Relaxed structures: InGa2P2Sb

One point defect at a time was put into InGa2P2Sb: P vacancy (next to 2 Ga and 2 In); P vacancy (next to 3 Ga and 1 In); In-on-Ga antisite (next to 2 P and 2 Sb). The perfect cell has 36 atoms. Its lattice was held, and the atoms relaxed.

InGa2P2Sb (Cm), relaxed in r2SCAN+D3(BJ):
{"group": "Cm", "cell": {"a": 13.511, "b": 4.096, "c": 5.81, "beta": 115.04}, "sites": [["Ga", "2a", 0.1684, 0.5, 0.6339], ["Ga", "2a", 0.3431, 0, 0.3597], ["In", "2a", 0.4873, 0.5, 0.0045], ["P", "2a", 0.3282, 0.5, 0.564], ["P", "2a", 0.4985, 0, 0.2743], ["Sb", "2a", 0.1745, 0, 0.9136]]}

A neutral P vacancy (next to 2 Ga and 2 In) in InGa2P2Sb (Cm), 36-atom cell, relaxed in r2SCAN:
35
Lattice="-4.3152 -6.1758 -5.2871 -4.3152 6.1758 -5.2871 4.9423 0 -10.583" pbc="T T T"
Sb -3.595 0 -16.393
In 0.323 -1.626 -15.707
In 0.323 1.626 -15.707
P -0.07 -3.988 -14.502
P -0.07 3.988 -14.502
Ga -2.225 0 -14.083
Ga -2.367 -4.107 -13.944
Ga -2.367 4.107 -13.944
P -3.107 -2.052 -12.919
P -3.107 2.052 -12.919
Ga 1.341 -4.136 -12.612
Ga 1.341 4.136 -12.612
Ga 1.605 0 -12.142
Sb -6.032 0 -11.068
Sb 0.717 -2.133 -11.042
Sb 0.717 2.133 -11.042
In -2.063 -2.033 -10.582
In -2.063 2.033 -10.582
In 4.796 0 -10.523
P -2.548 -4.102 -9.154
P -2.548 4.102 -9.154
P -2.54 0 -9.116
Ga -4.864 -4.058 -8.682
Ga -4.874 0 -8.695
Ga -4.864 4.058 -8.682
P -5.561 -2.019 -7.559
P 1.226 0 -7.614
P -5.561 2.019 -7.559
Ga -1.15 -4.089 -7.24
Ga -1.111 0 -7.195
Ga -1.15 4.089 -7.24
Sb -1.82 -2.044 -5.724
Sb -1.82 2.044 -5.724
In 2.279 0 -5.274
P -1.174 0 -2.328

A neutral P vacancy (next to 2 Ga and 2 In) in InGa2P2Sb (Cm), 36-atom cell, relaxed in PBEsol:
35
Lattice="-4.3005 -6.1542 -5.2653 -4.3005 6.1542 -5.2653 4.9198 0 -10.5348" pbc="T T T"
Ga -2.964 -2.026 -17.828
Ga -2.964 2.026 -17.828
Sb -3.578 0 -16.311
In 0.3 -1.618 -15.611
In 0.3 1.618 -15.611
P -0.072 -3.979 -14.446
P -0.072 3.979 -14.446
Ga -2.177 0 -14.025
Ga -2.36 -4.098 -13.88
Ga -2.36 4.098 -13.88
P -3.089 -2.039 -12.872
P -3.089 2.039 -12.872
Ga 1.549 0 -12.148
Sb 0.712 -2.131 -10.996
Sb -6.016 0 -11.016
Sb 0.712 2.131 -10.996
In -2.057 -2.028 -10.539
In 4.76 0 -10.491
In -2.057 2.028 -10.539
P -2.54 -4.088 -9.118
P -2.527 0 -9.079
P -2.54 4.088 -9.118
Ga -4.848 -4.044 -8.64
Ga -4.853 0 -8.649
Ga -4.848 4.044 -8.64
P 1.218 0 -7.574
P -5.533 -2.01 -7.513
P -5.533 2.01 -7.513
Ga -1.142 -4.077 -7.212
Ga -1.113 0 -7.155
Ga -1.142 4.077 -7.212
Sb -1.83 -2.042 -5.692
Sb -1.83 2.042 -5.692
In 2.272 0 -5.248
P -1.18 0 -2.33

A neutral P vacancy (next to 2 Ga and 2 In) in InGa2P2Sb (Cm), 36-atom cell, relaxed in r2SCAN+D3(BJ):
35
Lattice="-4.2981 -6.1445 -5.263 -4.2981 6.1445 -5.263 4.9152 0 -10.5287" pbc="T T T"
Sb -3.584 0 -16.308
In 0.31 -1.608 -15.612
In 0.31 1.608 -15.612
P -0.074 -3.967 -14.434
P -0.074 3.967 -14.434
Ga -2.205 0 -14.017
Ga -2.362 -4.088 -13.88
Ga -2.362 4.088 -13.88
P -3.095 -2.037 -12.864
P -3.095 2.037 -12.864
Ga 1.331 -4.117 -12.551
Ga 1.331 4.117 -12.551
Ga 1.573 0 -12.114
Sb 0.707 -2.121 -10.993
Sb -6.01 0 -11.012
Sb 0.707 2.121 -10.993
In -2.059 -2.022 -10.534
In 4.765 0 -10.477
In -2.059 2.022 -10.534
P -2.541 -4.081 -9.111
P -2.53 0 -9.069
P -2.541 4.081 -9.111
Ga -4.845 -4.035 -8.637
Ga -4.854 0 -8.648
Ga -4.845 4.035 -8.637
P 1.217 0 -7.578
P -5.535 -2.008 -7.513
P -5.535 2.008 -7.513
Ga -1.146 -4.07 -7.207
Ga -1.11 0 -7.154
Ga -1.146 4.07 -7.207
Sb -1.818 -2.038 -5.691
Sb -1.818 2.038 -5.691
In 2.266 0 -5.248
P -1.173 0 -2.325

A neutral P vacancy (next to 3 Ga and 1 In) in InGa2P2Sb (Cm), 36-atom cell, relaxed in r2SCAN:
35
Lattice="-4.3152 -6.1758 -5.2871 -4.3152 6.1758 -5.2871 4.9423 0 -10.583" pbc="T T T"
Ga -2.981 -1.972 -17.95
Ga -2.981 1.972 -17.95
Sb -3.611 0 -16.344
In 0.473 -2.094 -15.81
In 0.473 2.094 -15.81
P -0.046 -4.276 -14.609
P -0.046 4.276 -14.609
P -0.093 0 -14.442
Ga -2.315 -4.137 -13.974
Ga -2.421 0 -13.972
Ga -2.315 4.137 -13.974
P -3.054 -2.08 -12.871
P -3.054 2.08 -12.871
Ga -5.387 -2.07 -12.444
Ga 0.935 0 -12.376
Ga -5.387 2.07 -12.444
Sb 0.767 -2.176 -11.055
Sb 0.767 2.176 -11.055
Sb -6.116 0 -11.044
In -2.021 -2.064 -10.523
In -2.021 2.064 -10.523
P -2.516 -4.099 -9.055
P -2.529 0 -9.1
P -2.516 4.099 -9.055
Ga -4.87 0 -8.698
Ga -4.823 -4.096 -8.438
Ga -4.823 4.096 -8.438
P 1.214 0 -7.592
P -5.559 -1.987 -7.55
P -5.559 1.987 -7.55
Ga -1.129 0 -7.153
Sb -1.674 -2.037 -5.593
Sb -1.674 2.037 -5.593
In 2.266 0 -5.218
In -0.378 0 -0.773

A neutral P vacancy (next to 3 Ga and 1 In) in InGa2P2Sb (Cm), 36-atom cell, relaxed in PBEsol:
35
Lattice="-4.3005 -6.1542 -5.2653 -4.3005 6.1542 -5.2653 4.9198 0 -10.5348" pbc="T T T"
Ga -2.979 -1.956 -17.886
Ga -2.979 1.956 -17.886
Sb -3.597 0 -16.264
In 0.463 -2.086 -15.738
In 0.463 2.086 -15.738
P -0.053 -4.277 -14.565
P -0.053 4.277 -14.565
P -0.069 0 -14.368
Ga -2.311 -4.118 -13.909
Ga -2.393 0 -13.898
Ga -2.311 4.118 -13.909
P -3.043 -2.069 -12.811
P -3.043 2.069 -12.811
Ga -5.373 -2.054 -12.391
Ga -5.373 2.054 -12.391
Ga 1.023 0 -12.321
Sb 0.763 -2.179 -11.007
Sb -6.138 0 -10.991
Sb 0.763 2.179 -11.007
In -2.015 -2.056 -10.476
In -2.015 2.056 -10.476
P -2.524 0 -9.064
P -2.516 -4.088 -9.016
P -2.516 4.088 -9.016
Ga -4.859 0 -8.665
Ga -4.819 -4.096 -8.39
Ga -4.819 4.096 -8.39
P 1.205 0 -7.56
P -5.541 -1.98 -7.517
P -5.541 1.98 -7.517
Ga -1.132 0 -7.119
Sb -1.669 -2.036 -5.562
Sb -1.669 2.036 -5.562
In 2.254 0 -5.196
In -0.43 0 -0.796

A neutral P vacancy (next to 3 Ga and 1 In) in InGa2P2Sb (Cm), 36-atom cell, relaxed in r2SCAN+D3(BJ):
35
Lattice="-4.2981 -6.1445 -5.263 -4.2981 6.1445 -5.263 4.9152 0 -10.5287" pbc="T T T"
Ga -2.976 -1.957 -17.87
Ga -2.976 1.957 -17.87
Sb -3.601 0 -16.261
In 0.463 -2.083 -15.733
In 0.463 2.083 -15.733
P -0.053 -4.263 -14.546
P -0.053 4.263 -14.546
P -0.09 0 -14.366
Ga -2.311 -4.115 -13.907
Ga -2.41 0 -13.9
Ga -2.311 4.115 -13.907
P -3.044 -2.069 -12.809
P -3.044 2.069 -12.809
Ga -5.368 -2.059 -12.382
Ga -5.368 2.059 -12.382
Ga 0.962 0 -12.317
Sb 0.762 -2.169 -11.002
Sb -6.108 0 -10.989
Sb 0.762 2.169 -11.002
In -2.015 -2.055 -10.472
In -2.015 2.055 -10.472
P -2.521 0 -9.056
P -2.513 -4.079 -9.006
P -2.513 4.079 -9.006
Ga -4.853 0 -8.661
Ga -4.812 -4.089 -8.387
Ga -4.812 4.089 -8.387
P 1.204 0 -7.556
P -5.537 -1.977 -7.517
P -5.537 1.977 -7.517
Ga -1.129 0 -7.117
Sb -1.667 -2.026 -5.558
Sb -1.667 2.026 -5.558
In 2.251 0 -5.191
In -0.396 0 -0.79

A neutral In-on-Ga antisite (next to 2 P and 2 Sb) in InGa2P2Sb (Cm), 36-atom cell, relaxed in r2SCAN:
36
Lattice="-4.3152 -6.1758 -5.2871 -4.3152 6.1758 -5.2871 4.9423 0 -10.583" pbc="T T T"
Ga -2.967 -2.052 -17.807
Ga -2.967 2.052 -17.807
Sb -3.605 0 -16.355
In 0.432 -2.08 -15.882
In 0.432 2.08 -15.882
P -0.164 0 -14.552
P -0.072 -4.111 -14.416
P -0.072 4.111 -14.416
Ga -2.442 0 -13.994
Ga -2.384 -4.104 -13.931
Ga -2.384 4.104 -13.931
P -3.097 -2.048 -12.863
P -3.097 2.048 -12.863
Ga -5.439 -2.065 -12.504
In 1.338 0 -12.531
Ga -5.439 2.065 -12.504
Sb 0.71 -2.15 -10.962
Sb -6.028 0 -11.03
Sb 0.71 2.15 -10.962
In -2.04 -2.052 -10.536
In 4.794 0 -10.532
In -2.04 2.052 -10.536
P -2.526 -4.114 -9.129
P -2.541 0 -9.11
P -2.526 4.114 -9.129
Ga -4.832 -4.116 -8.691
Ga -4.858 0 -8.674
Ga -4.832 4.116 -8.691
P -5.574 -2.071 -7.618
P 1.211 0 -7.593
P -5.574 2.071 -7.618
Ga -1.125 0 -7.22
Sb -1.738 -2.053 -5.744
Sb -1.738 2.053 -5.744
In 2.278 0 -5.269
P -1.116 0 -2.313

A neutral In-on-Ga antisite (next to 2 P and 2 Sb) in InGa2P2Sb (Cm), 36-atom cell, relaxed in PBEsol:
36
Lattice="-4.3005 -6.1542 -5.2653 -4.3005 6.1542 -5.2653 4.9198 0 -10.5348" pbc="T T T"
Ga -2.96 -2.045 -17.733
Ga -2.96 2.045 -17.733
Sb -3.598 0 -16.283
In 0.423 -2.072 -15.813
In 0.423 2.072 -15.813
P -0.166 0 -14.49
P -0.074 -4.096 -14.357
P -0.074 4.096 -14.357
Ga -2.377 -4.09 -13.866
Ga -2.437 0 -13.929
Ga -2.377 4.09 -13.866
P -3.088 -2.041 -12.808
P -3.088 2.041 -12.808
Ga -5.422 -2.059 -12.452
In 1.327 0 -12.474
Ga -5.422 2.059 -12.452
Sb -6.009 0 -10.982
Sb 0.702 -2.143 -10.91
Sb 0.702 2.143 -10.91
In -2.04 -2.044 -10.493
In 4.77 0 -10.485
In -2.04 2.044 -10.493
P -2.518 -4.1 -9.094
P -2.532 0 -9.074
P -2.518 4.1 -9.094
Ga -4.816 -4.102 -8.651
Ga -4.816 4.102 -8.651
Ga -4.841 0 -8.633
P -5.553 -2.064 -7.587
P 1.206 0 -7.56
P -5.553 2.064 -7.587
Ga -1.122 0 -7.19
Sb -1.735 -2.045 -5.717
Sb -1.735 2.045 -5.717
In 2.265 0 -5.246
P -1.114 0 -2.302

A neutral In-on-Ga antisite (next to 2 P and 2 Sb) in InGa2P2Sb (Cm), 36-atom cell, relaxed in r2SCAN+D3(BJ):
36
Lattice="-4.2981 -6.1445 -5.263 -4.2981 6.1445 -5.263 4.9152 0 -10.5287" pbc="T T T"
Ga -2.961 -2.042 -17.722
Ga -2.961 2.042 -17.722
Sb -3.597 0 -16.275
In 0.423 -2.07 -15.806
In 0.423 2.07 -15.806
P -0.171 0 -14.482
P -0.078 -4.09 -14.344
P -0.078 4.09 -14.344
Ga -2.379 -4.083 -13.861
Ga -2.439 0 -13.925
Ga -2.379 4.083 -13.861
P -3.089 -2.037 -12.802
P -3.089 2.037 -12.802
In 1.326 0 -12.471
Ga -5.42 -2.054 -12.445
Ga -5.42 2.054 -12.445
Sb -6.005 0 -10.976
Sb 0.703 -2.139 -10.905
Sb 0.703 2.139 -10.905
In -2.036 -2.04 -10.487
In 4.766 0 -10.478
In -2.036 2.04 -10.487
P -2.518 -4.092 -9.085
P -2.533 0 -9.066
P -2.518 4.092 -9.085
Ga -4.814 -4.095 -8.649
Ga -4.84 0 -8.631
Ga -4.814 4.095 -8.649
P -5.552 -2.061 -7.585
P 1.202 0 -7.556
P -5.552 2.061 -7.585
Ga -1.123 0 -7.186
Sb -1.732 -2.042 -5.715
Sb -1.732 2.042 -5.715
In 2.264 0 -5.243
P -1.111 0 -2.303
